Relaxed structures: LuGaAl2O6

In LuGaAl2O6, one Ga atom in 4 was replaced by Si, Cd or Sn. All runs used one cell of 40 atoms, in which the atoms and the lattice relaxed.

Si substituting for Ga in LuGaAl2O6 (R3), 1 in 4, relaxed in PBE (VASP):
{"group": "R3", "cell": {"a": 10.145, "c": 13.836}, "sites": [["Al", "3a", 0, 0, 0.3461], ["Al", "3a", 0, 0, 0.6543], ["Al", "9b", 0.1633, 0.3419, 0.9813], ["Al", "9b", 0.169, 0.3381, 0.6795], ["Ga", "9b", 0.1643, 0.3362, 0.4667], ["Lu", "3a", 0, 0, 0.8689], ["Lu", "9b", 0.1649, 0.8222, 0.1979], ["O", "9b", 0.0022, 0.3491, 0.7402], ["O", "9b", 0.0023, 0.8467, 0.0874], ["O", "9b", 0.0087, 0.8485, 0.746], ["O", "9b", 0.0313, 0.67, 0.5972], ["O", "9b", 0.0361, 0.1769, 0.5887], ["O", "9b", 0.1413, 0.4657, 0.5872], ["O", "9b", 0.147, 0.0133, 0.2483], ["O", "9b", 0.174, 0.6846, 0.0747], ["Si", "3a", 0, 0, 0.145]]}

Cd substituting for Ga in LuGaAl2O6 (R3), 1 in 4, spin-polarized, relaxed in PBE (VASP):
{"group": "R3", "cell": {"a": 10.187, "c": 14.025}, "sites": [["Al", "3a", 0, 0, 0.3474], ["Al", "3a", 0, 0, 0.6521], ["Al", "9b", 0.0013, 0.5046, 0.6518], ["Al", "9b", 0.0041, 0.5027, 0.344], ["Cd", "3a", 0, 0, 0.1329], ["Ga", "9b", 0, 0.5033, 0.1366], ["Lu", "3a", 0, 0, 0.8634], ["Lu", "9b", 0.1642, 0.3344, 0.1972], ["O", "9b", 0.0044, 0.3432, 0.7473], ["O", "9b", 0.0107, 0.8089, 0.0742], ["O", "9b", 0.0318, 0.6777, 0.5831], ["O", "9b", 0.0324, 0.1762, 0.5894], ["O", "9b", 0.1471, 0.4712, 0.5931], ["O", "9b", 0.154, 0.1539, 0.7427], ["O", "9b", 0.1608, 0.0198, 0.2632], ["O", "9b", 0.1709, 0.6761, 0.079]]}

Sn substituting for Ga in LuGaAl2O6 (R3), 1 in 4, spin-polarized, relaxed in PBE (VASP):
{"group": "R3", "cell": {"a": 10.206, "c": 13.993}, "sites": [["Al", "3a", 0, 0, 0.3482], ["Al", "3a", 0, 0, 0.6535], ["Al", "9b", 0.0035, 0.5031, 0.3437], ["Al", "9b", 0.1653, 0.8309, 0.9851], ["Ga", "9b", 0.1645, 0.8306, 0.4689], ["Lu", "3a", 0, 0, 0.8646], ["Lu", "9b", 0.1686, 0.3412, 0.1987], ["O", "9b", 0.0042, 0.3442, 0.7469], ["O", "9b", 0.0109, 0.8102, 0.0756], ["O", "9b", 0.0317, 0.6761, 0.5843], ["O", "9b", 0.0359, 0.176, 0.5893], ["O", "9b", 0.1467, 0.4704, 0.5929], ["O", "9b", 0.154, 0.1537, 0.7428], ["O", "9b", 0.1584, 0.0172, 0.2605], ["O", "9b", 0.1715, 0.6769, 0.0781], ["Sn", "3a", 0, 0, 0.1332]]}
